Relaxed structures: TaSnSe2

Films of TaSnSe2 with (11-20) faces were cut to different thicknesses. Each has the bulk's composition, and bare surfaces. Indices refer to the conventional cell of the ordered crystal (P63/mmc). The in-plane lattice was held at the bulk's, and all atoms relaxed.

The (11-20) surface of TaSnSe2 (P63/mmc), 5.1 Å film, relaxed in r2SCAN:
24
Lattice="18.4721 0 0 0 5.9512 0 0 0 16.3873" pbc="T T F"
Se 2.902 2.67 6.273
Se 6.334 2.67 6.273
Se 12.138 3.281 6.273
Se 15.57 3.281 6.273
Sn 0 2.976 6.691
Sn 9.236 2.976 6.691
Ta 13.854 1.589 6.875
Ta 4.618 4.363 6.875
Sn 0 0 8.194
Sn 9.236 0 8.194
Se 12.133 0.143 8.194
Se 15.576 0.143 8.194
Ta 4.618 1.871 8.194
Ta 13.854 4.081 8.194
Se 2.897 5.808 8.194
Se 6.339 5.808 8.194
Ta 13.854 1.589 9.512
Ta 4.618 4.363 9.512
Sn 0 2.976 9.697
Sn 9.236 2.976 9.697
Se 2.902 2.67 10.114
Se 6.334 2.67 10.114
Se 12.138 3.281 10.114
Se 15.57 3.281 10.114

The (11-20) surface of TaSnSe2 (P63/mmc), 5.1 Å film, relaxed in PBEsol:
24
Lattice="18.369 0 0 0 5.8716 0 0 0 16.3873" pbc="T T F"
Se 2.893 2.638 6.288
Se 6.292 2.638 6.288
Se 12.077 3.234 6.288
Se 15.476 3.234 6.288
Sn 0 2.936 6.703
Sn 9.184 2.936 6.703
Ta 13.777 1.518 6.881
Ta 4.592 4.354 6.881
Sn 0 0 8.194
Sn 9.184 0 8.194
Se 12.034 0.137 8.194
Se 15.52 0.137 8.194
Ta 4.592 1.839 8.194
Ta 13.777 4.032 8.194
Se 2.849 5.735 8.194
Se 6.335 5.735 8.194
Ta 13.777 1.518 9.506
Ta 4.592 4.354 9.506
Sn 0 2.936 9.684
Sn 9.184 2.936 9.684
Se 2.893 2.638 10.1
Se 6.292 2.638 10.1
Se 12.077 3.234 10.1
Se 15.476 3.234 10.1

The (11-20) surface of TaSnSe2 (P63/mmc), 6.8 Å film, relaxed in r2SCAN:
32
Lattice="18.4721 0 0 0 5.9512 0 0 0 18.081" pbc="T T F"
Se 2.802 2.661 6.325
Se 6.434 2.661 6.325
Se 12.038 3.29 6.325
Se 15.67 3.29 6.325
Ta 13.854 1.729 6.873
Ta 4.618 4.222 6.873
Sn 0 2.976 7.285
Sn 9.236 2.976 7.285
Sn 0 0 7.803
Sn 9.236 0 7.803
Se 12.178 0.206 8.076
Se 15.53 0.206 8.076
Se 2.942 5.746 8.076
Se 6.294 5.746 8.076
Ta 4.618 1.803 8.207
Ta 13.854 4.149 8.207
Ta 13.854 1.173 9.874
Ta 4.618 4.778 9.874
Se 2.942 2.77 10.005
Se 6.294 2.77 10.005
Se 12.178 3.181 10.005
Se 15.53 3.181 10.005
Sn 0 2.976 10.278
Sn 9.236 2.976 10.278
Sn 0 0 10.796
Sn 9.236 0 10.796
Ta 4.618 1.246 11.208
Ta 13.854 4.705 11.208
Se 12.038 0.315 11.756
Se 15.67 0.315 11.756
Se 2.802 5.637 11.756
Se 6.434 5.637 11.756

The (11-20) surface of TaSnSe2 (P63/mmc), 6.8 Å film, relaxed in PBEsol:
32
Lattice="18.369 0 0 0 5.8716 0 0 0 18.081" pbc="T T F"
Se 2.858 2.6 6.366
Se 6.327 2.6 6.366
Se 12.042 3.272 6.366
Se 15.511 3.272 6.366
Ta 13.777 1.585 6.926
Ta 4.592 4.287 6.926
Sn 0 2.936 7.034
Sn 9.184 2.936 7.034
Sn 0 0 8.074
Sn 9.184 0 8.074
Se 12.048 0.232 8.142
Se 15.505 0.232 8.142
Se 2.864 5.639 8.142
Se 6.321 5.639 8.142
Ta 4.592 1.704 8.228
Ta 13.777 4.167 8.228
Ta 13.777 1.231 9.853
Se 2.864 2.704 9.939
Se 6.321 2.704 9.939
Se 12.048 3.168 9.939
Se 15.505 3.168 9.939
Ta 4.592 4.64 9.853
Sn 0 2.936 10.007
Sn 9.184 2.936 10.007
Sn 0 0 11.047
Sn 9.184 0 11.047
Ta 4.592 1.351 11.155
Ta 13.777 4.52 11.155
Se 12.042 0.336 11.715
Se 15.511 0.336 11.715
Se 2.858 5.535 11.715
Se 6.327 5.535 11.715

The (11-20) surface of TaSnSe2 (P63/mmc), 8.5 Å film, relaxed in r2SCAN:
40
Lattice="18.4721 0 0 0 5.9512 0 0 0 19.7746" pbc="T T F"
Se 2.844 2.537 6.225
Se 6.392 2.537 6.225
Se 12.08 3.414 6.225
Se 15.628 3.414 6.225
Ta 13.854 1.854 6.846
Ta 4.618 4.097 6.846
Sn 0 2.976 6.958
Sn 9.236 2.976 6.958
Se 12.201 0.33 8.138
Se 15.508 0.33 8.138
Se 2.964 5.622 8.138
Se 6.272 5.622 8.138
Ta 4.618 1.711 8.199
Ta 13.854 4.24 8.199
Sn 0 0 8.31
Sn 9.236 0 8.31
Ta 13.854 1.445 9.887
Se 2.901 2.572 9.887
Se 6.335 2.572 9.887
Sn 0 2.976 9.887
Sn 9.236 2.976 9.887
Se 12.137 3.379 9.887
Se 15.571 3.379 9.887
Ta 4.618 4.506 9.887
Sn 0 0 11.465
Sn 9.236 0 11.465
Se 12.201 0.33 11.636
Se 15.508 0.33 11.636
Ta 4.618 1.711 11.575
Ta 13.854 4.24 11.575
Se 2.964 5.622 11.636
Se 6.272 5.622 11.636
Sn 0 2.976 12.816
Sn 9.236 2.976 12.816
Ta 13.854 1.854 12.929
Ta 4.618 4.097 12.929
Se 2.844 2.537 13.55
Se 6.392 2.537 13.55
Se 12.08 3.414 13.55
Se 15.628 3.414 13.55

The (11-20) surface of TaSnSe2 (P63/mmc), 8.5 Å film, relaxed in PBEsol:
40
Lattice="18.369 0 0 0 5.8716 0 0 0 19.7746" pbc="T T F"
Se 2.841 2.435 6.306
Se 6.344 2.435 6.306
Se 12.025 3.436 6.306
Se 15.528 3.436 6.306
Ta 13.777 1.82 6.891
Ta 4.592 4.051 6.891
Sn 0 2.936 6.979
Sn 9.184 2.936 6.979
Se 12.094 0.388 8.168
Se 15.46 0.388 8.168
Ta 4.592 1.598 8.219
Ta 13.777 4.274 8.219
Se 2.909 5.483 8.168
Se 6.275 5.483 8.168
Sn 0 0 8.325
Sn 9.184 0 8.325
Ta 13.777 1.492 9.887
Se 2.869 2.466 9.887
Se 6.315 2.466 9.887
Sn 0 2.936 9.887
Sn 9.184 2.936 9.887
Se 12.054 3.405 9.887
Se 15.5 3.405 9.887
Ta 4.592 4.379 9.887
Sn 0 0 11.45
Sn 9.184 0 11.45
Se 12.094 0.388 11.606
Se 15.46 0.388 11.606
Ta 4.592 1.598 11.555
Ta 13.777 4.274 11.555
Se 2.909 5.483 11.606
Se 6.275 5.483 11.606
Sn 0 2.936 12.796
Sn 9.184 2.936 12.796
Ta 13.777 1.82 12.884
Ta 4.592 4.051 12.884
Se 2.841 2.435 13.468
Se 6.344 2.435 13.468
Se 12.025 3.436 13.468
Se 15.528 3.436 13.468
